Crystal record: SnSiC4P8 (P-43m)

SnSiC4P8 was built from SiC2N4 (Pn-3m) by replacing 50% of the Si by Sn in an ordered pattern, then replacing N by P.

How was it computed?
r2SCAN: meta-GGA DFT (VASP), gave the structure
PBEsol: plane-wave DFT (VASP), relaxed for itself
PET-OMat-S: machine-learned potential, relaxed for itself

Computing times, on virtual CPUs of a shared Intel Xeon server
Method | k-points | One run
r2SCAN (VASP) | 4×4×4 | 4.9 min on 4 CPUs
PBEsol (VASP) | 4×4×4 | 3.2 min on 2 CPUs
r2SCAN+D3(BJ) (VASP) | 4×4×4 | 18 min on 2 CPUs
TM (VASP) | 4×4×4 | 1.8 min on 16 CPUs
HSE06 (VASP) | 2×2×2 | 3.9 min on 8 CPUs
PET-OMat-S | n/a | under 1 s on 1 CPU
One run is the wall time to compute the 14-atom cell from scratch, at fixed geometry with those k-points, plus any analysis of its bands, orbitals and charges, which differs between methods.

A machine-learned potential finds that this structure, once disturbed, distorts and gains at least 608 meV per atom. The formation energy's elemental references include diamond-cubic C and orthorhombic P. The density of states is a broadened average over interpolated bands, and can be 20% or more from the value at the Fermi level itself.

Where are the atoms?
data_SnSiC4P8
_symmetry_space_group_name_H-M 'P-43m'
_symmetry_Int_Tables_number 215
_cell_length_a 9.418
_cell_length_b 9.418
_cell_length_c 9.418
_cell_angle_alpha 90
_cell_angle_beta 90
_cell_angle_gamma 90
loop_
_atom_site_label
_atom_site_fract_x
_atom_site_fract_y
_atom_site_fract_z
C1 0.2703 0.2703 0.7297
P1 0.1724 0.1724 0.8276
P2 0.3697 0.3697 0.6303
Sn1 0 0 0
Si1 0.5 0.5 0.5

What does the calculation predict?
Property | Method and value
Formation energy (eV/atom) | r2SCAN gives 1.422, PBEsol gives 1.491, PET-OMat-S gives 1.289
Volume per atom (Å³) | r2SCAN gives 59.67, PBEsol gives 59.58, PET-OMat-S gives 63.93
Density of states within 0.4 eV of E_F (states/eV per atom) | r2SCAN gives 0.56, PBEsol gives 0.62

It has no band gap in r2SCAN, and the states at the Fermi level are mainly P p. The hybrid M06-SX in the program VASP has no result, as it failed a test of convergence.

What is known of its stability?
At 0 K, PET-OMat-S finds it unstable, with imaginary vibration at the zone centre (down to 260i cm⁻¹). In r2SCAN it is unstable against its elements.